Crystal record: MgHg2S3 (Immm)

This crystal was modelled from MgCd2S3 (Immm; itself made from CdS by substitution) by replacing Cd by Hg.

r2SCAN: meta-GGA DFT (our DFT code), gave the structure
HSE06: hybrid DFT (our DFT code), relaxed for itself
PBEsol: plane-wave DFT (our DFT code), relaxed for itself
MACE-MPA-0: machine-learned potential, relaxed for itself

Computing times, on virtual CPUs of a shared AMD EPYC server
Method | k-points | One run
r2SCAN (our DFT code) | 10×10×10 | 82 s on 1 CPU
r2SCAN (VASP) | 10×10×10 | not given
PBEsol (our DFT code) | 10×10×10 | 52 s on 1 CPU
TASK (VASP) | 10×10×10 | not given
r2SCAN+SOC (our DFT code) | 10×10×10 | 1.9 min on 2 CPUs
HSE06 (our DFT code) | 10×10×10 | 48 s on 12 CPUs
MACE-MPA-0 | n/a | under 1 s on 1 CPU
One run is the wall time to compute the 6-atom cell from scratch, at fixed geometry with those k-points, plus any analysis of its bands, orbitals and charges, which differs between methods.

A machine-learned potential finds that this structure, once disturbed, distorts and gains at least 75 meV per atom. The formation energy's elemental references include the S8 molecule. HSE06 tends to make a metal's bands too wide and its moments too large, so a GGA is often nearer to measurement. The density of states is a broadened average over interpolated bands, and can be 20% or more from the value at the Fermi level itself.

data_MgHg2S3
_symmetry_space_group_name_H-M 'Immm'
_symmetry_Int_Tables_number 71
_cell_length_a 3.867
_cell_length_b 5.334
_cell_length_c 11.724
_cell_angle_alpha 90
_cell_angle_beta 90
_cell_angle_gamma 90
loop_
_atom_site_label
_atom_site_fract_x
_atom_site_fract_y
_atom_site_fract_z
Mg1 0 0 0
S1 0.5 0 0.1549
S2 0 0.5 0
Hg1 0 0 0.3343

At 0 K, PBEsol finds no imaginary vibration at the zone centre, though MACE-MPA-0 finds it unstable against strain.

Property | r2SCAN | HSE06 | PBEsol | MACE-MPA-0
Formation energy (eV/atom) | −0.570 | −0.501 | −0.504 | −0.408
Volume per atom (Å³) | 20.15 | 20.00 | 19.56 | 20.82
Bulk modulus (GPa) | n/a | n/a | 79 | n/a
Density of states at E_F (states/eV per atom) | 0.23 | 0.11 | 0.28 | n/a
Shear modulus (GPa) | n/a | n/a | 22 | n/a
Debye temperature from elasticity (K) | n/a | n/a | 217 | n/a

It has no band gap in r2SCAN, and the states at the Fermi level are mainly S p. It has none in HSE06 either.